Relaxed structures: InAlN2

In InAlN2, every Al atom was replaced by Sc or Ga. Each began in the structure of InAlN2, and the atoms and the lattice relaxed within its symmetry.

InGaN2 (P3m1), relaxed in PBEsol (VASP):
{"group": "P3m1", "cell": {"a": 3.354, "c": 5.501}, "sites": [["Ga", "1a", 0, 0, 0.5047], ["In", "1c", "2/3", "1/3", 0.0032], ["N", "1a", 0, 0, 0.8542], ["N", "1c", "2/3", "1/3", 0.3979]]}

InScN2 (P3m1), held on the lattice of InAlN2, relaxed in PBEsol (VASP):
{"group": "P3m1", "cell": {"a": 3.307, "c": 5.449}, "sites": [["In", "1c", "2/3", "1/3", 0.0065], ["N", "1a", 0, 0, 0.867], ["N", "1c", "2/3", "1/3", 0.3879], ["Sc", "1a", 0, 0, 0.4985]]}
